Relaxed structures: CaPd5

In CaPd5, one Pd atom in 30 (8-fold site) was replaced by Ag or Au. All runs used one cell of 36 atoms, in which the atoms and the lattice relaxed.

Ag substituting for Pd (8-fold site) in CaPd5 (P6/mmm), 1 in 30, relaxed in PBEsol:
{"group": "Cmmm", "cell": {"a": 9.122, "b": 15.743, "c": 8.812}, "sites": [["Ag", "2c", 0, 0.5, 0.5], ["Ca", "4k", 0, 0, 0.25], ["Ca", "8n", 0, 0.3334, 0.2434], ["Pd", "2b", 0, 0.5, 0], ["Pd", "4e", 0.25, 0.25, 0], ["Pd", "4f", 0.25, 0.25, 0.5], ["Pd", "4i", 0, 0.1665, 0], ["Pd", "4j", 0, 0.1696, 0.5], ["Pd", "8o", 0.1717, 0.5, 0.2497], ["Pd", "8p", 0.2498, 0.4164, 0], ["Pd", "8q", 0.2448, 0.083, 0.5], ["Pd", "16r", 0.1664, 0.167, 0.2499]]}

Au substituting for Pd (8-fold site) in CaPd5 (P6/mmm), 1 in 30, relaxed in PBEsol:
{"group": "Cmmm", "cell": {"a": 9.126, "b": 15.748, "c": 8.807}, "sites": [["Au", "2a", 0, 0, 0], ["Ca", "4l", 0, 0.5, 0.2505], ["Ca", "8n", 0, 0.1662, 0.2542], ["Pd", "2d", 0, 0, 0.5], ["Pd", "4e", 0.25, 0.25, 0], ["Pd", "4f", 0.25, 0.25, 0.5], ["Pd", "4i", 0, 0.3309, 0], ["Pd", "4j", 0, 0.3332, 0.5], ["Pd", "8o", 0.1706, 0, 0.2508], ["Pd", "8p", 0.2452, 0.4168, 0], ["Pd", "8q", 0.2497, 0.4165, 0.5], ["Pd", "16r", 0.1662, 0.3327, 0.2502]]}
